Crystal record: La4Sc3InO12 (P-1)

This crystal was built from LaInO3 (Pnma) by replacing 75% of the In by Sc in an ordered pattern.

Method
Structure relaxed by PBEsol in the program VASP. Also run on that structure: the hybrid HSE06 (VASP). Relaxed separately: the machine-learned potential MACE-MPA-0+D3(BJ).

Computing times, on virtual CPUs of a shared server
Method | k-points | One run
PBEsol (VASP) | 4×3×4 | 3.3 min on 8 CPUs
HSE06 (VASP) | 2×2×2 | 8.4 min on 12 CPUs
MACE-MPA-0+D3(BJ) | n/a | under 1 s on 1 CPU
One run is the wall time to compute the 20-atom cell from scratch, at fixed geometry with those k-points, plus any analysis of its bands, orbitals and charges, which differs between methods.

Properties
Property | Method and value
Band gap (eV) | PBEsol gives 4.05, HSE06 gives 6.02
Formation energy (eV/atom) | PBEsol gives −3.387, MACE-MPA-0+D3(BJ) gives −3.535
Volume per atom (Å³) | PBEsol gives 13.31, MACE-MPA-0+D3(BJ) gives 13.48
Bulk modulus (GPa) | MACE-MPA-0+D3(BJ) gives 159
Harmonic-mean electron mass (m_e) | PBEsol gives 1.880

In PBEsol the gap is indirect; the valence edge is mainly O p; the conduction edge is mainly Sc d and La f.

Stability
At 0 K, MACE-MPA-0+D3(BJ) finds no imaginary vibration in a supercell of 80 atoms.

Structure
data_La4Sc3InO12
_symmetry_space_group_name_H-M 'P-1'
_symmetry_Int_Tables_number 2
_cell_length_a 5.656
_cell_length_b 5.816
_cell_length_c 8.092
_cell_angle_alpha 90.06
_cell_angle_beta 90
_cell_angle_gamma 90
loop_
_atom_site_label
_atom_site_fract_x
_atom_site_fract_y
_atom_site_fract_z
O1 0.607 0.0382 0.7553
O2 0.1038 0.4624 0.2494
O3 0.2036 0.2039 0.9461
O4 0.7039 0.2964 0.055
O5 0.7037 0.3044 0.443
O6 0.1945 0.2052 0.5589
Sc1 0.5 0 0
Sc2 0 0.5 0
Sc3 0 0.5 0.5
In1 0.5 0 0.5
La1 0.9856 0.0497 0.2476
La2 0.5124 0.549 0.2482